Computed properties of La4InSbSe2 (P2/m)

This crystal was derived from La4BiSbSe2 (P2/m) by replacing Bi by In.

How was it computed?
PBEsol: plane-wave DFT, gave the structure
HSE06: hybrid DFT, relaxed for itself
SevenNet-l3i5: machine-learned potential, relaxed for itself
r2SCAN: meta-GGA DFT, relaxed for itself

Computing times, on virtual CPUs of a shared AMD EPYC server
Method | k-points | One run
PBEsol | 5×8×5 | 76 s on 1 CPU
r2SCAN | 5×8×5 | 1.7 min on 1 CPU
HISS | 4×7×4 | 88 s on 4 CPUs
HSE06 | 4×7×4 | 84 s on 4 CPUs
SevenNet-l3i5 | n/a | under 1 s on 1 CPU
One run is the wall time to compute the 8-atom cell from scratch, at fixed geometry with those k-points, plus any analysis of its bands, orbitals and charges, which differs between methods.

HSE06 tends to make a metal's bands too wide and its moments too large, so a GGA is often nearer to measurement. The density of states is a broadened average over interpolated bands, and can be 20% or more from the value at the Fermi level itself.

Where are the atoms?
The crystal is monoclinic (P2/m). Its primitive cell in extended XYZ format, in Å:
8
Lattice="7.7071 0 0.0737 0 4.3525 0 -2.5373 0 7.2399" pbc="T T T"
Se 3.854 2.176 0.037
Se 2.585 0 3.657
Sb -1.269 2.176 3.62
La 0.117 0 5.468
La 5.053 0 1.846
La 1.401 2.176 1.893
La 3.769 2.176 5.42
In 0 0 0

What does the calculation predict?
Property | Method and value
Formation energy (eV/atom) | PBEsol gives −1.376, HSE06 gives −1.582, SevenNet-l3i5 gives −1.409, r2SCAN gives −1.615
Volume per atom (Å³) | PBEsol gives 30.46, HSE06 gives 31.68, SevenNet-l3i5 gives 31.98, r2SCAN gives 32.08
Bulk modulus (GPa) | PBEsol gives 61, SevenNet-l3i5 gives 55, r2SCAN gives 57
Density of states at E_F (states/eV per atom) | PBEsol gives 0.53, HSE06 gives 0.27, r2SCAN gives 0.38
Shear modulus (GPa) | PBEsol gives 27, SevenNet-l3i5 gives 24, r2SCAN gives 29
Debye temperature from elasticity (K) | PBEsol gives 218, SevenNet-l3i5 gives 206, r2SCAN gives 227

It has no band gap in PBEsol, and the states at the Fermi level are mainly La d and In p. It has none in HISS or HSE06 either.

What is known of its stability?
At 0 K, PBEsol finds no imaginary vibration at the zone centre.